Monoclinic HgIn2TeSe3 from first principles

This crystal was built from ZnGa2Se4 (P-42m) by replacing Zn by Hg, then replacing Ga by In, then replacing 25% of the Se by Te in an ordered pattern.

Our DFT code relaxed the cell in HSE06, with our DFT code's soft PAW datasets, plane waves to 420 eV, Gaussian smearing of 0.02 eV. A copy was also relaxed with r2SCAN (our DFT code) and the machine-learned potential PET-OMAD-S.

Computing times, on virtual CPUs of a shared AMD EPYC server
Method | k-points | One run
HSE06 (our DFT code) | 4×4×4 | 2.8 min on 2 CPUs
r2SCAN (our DFT code) | 4×4×4 | 71 s on 1 CPU
r2SCAN+D3(BJ) (VASP) | 4×4×4 | not given
mBEEF (VASP) | 4×4×4 | not given
HSE12 (our DFT code) | 3×3×3 | 2.6 min on 1 CPU
PET-OMAD-S | n/a | under 1 s on 1 CPU
One run is the wall time to compute the 7-atom cell from scratch, at fixed geometry with those k-points, plus any analysis of its bands, orbitals and charges, which differs between methods. Semilocal runs correct the energies, forces and stresses of HSE12 (our DFT code) for a coarse k-mesh, and a single run's time leaves them out.

Spin-orbit coupling is left out of the properties listed below, though the crystal holds Hg and Te.

Property | Method and value
Band gap (eV) | HSE06 gives 1.21, r2SCAN gives 0.84
Formation energy (eV/atom) | HSE06 gives −0.533, r2SCAN gives −0.539, PET-OMAD-S gives −0.388
Volume per atom (Å³) | HSE06 gives 31.27, r2SCAN gives 31.18, PET-OMAD-S gives 30.03
Bulk modulus (GPa) | PET-OMAD-S gives 32
Harmonic-mean electron mass (m_e) | r2SCAN gives 0.116
Shear modulus (GPa) | PET-OMAD-S gives 15

In HSE06 the gap is direct. PBEsol in our DFT code disagrees on the band gap, giving 0.44 eV. AM05 in the program VASP disagrees on the band gap, giving 0.47 eV.

At 0 K, HSE06 finds no imaginary vibration at the zone centre. Its HSE06 energy of mixing from HgIn2Se4 and HgIn2Te4 in the P-42m structure is +5 meV/atom.

data_HgIn2TeSe3
_symmetry_space_group_name_H-M 'Cm'
_symmetry_Int_Tables_number 8
_cell_length_a 8.34
_cell_length_b 8.498
_cell_length_c 6.18
_cell_angle_alpha 90
_cell_angle_beta 92.01
_cell_angle_gamma 90
loop_
_atom_site_label
_atom_site_fract_x
_atom_site_fract_y
_atom_site_fract_z
Hg1 0.9994 0 0.0009
In1 0.2514 0.2452 0.5047
Te1 0.7123 0 0.2195
Se1 0.0081 0.2648 0.7594
Se2 0.2692 0 0.2514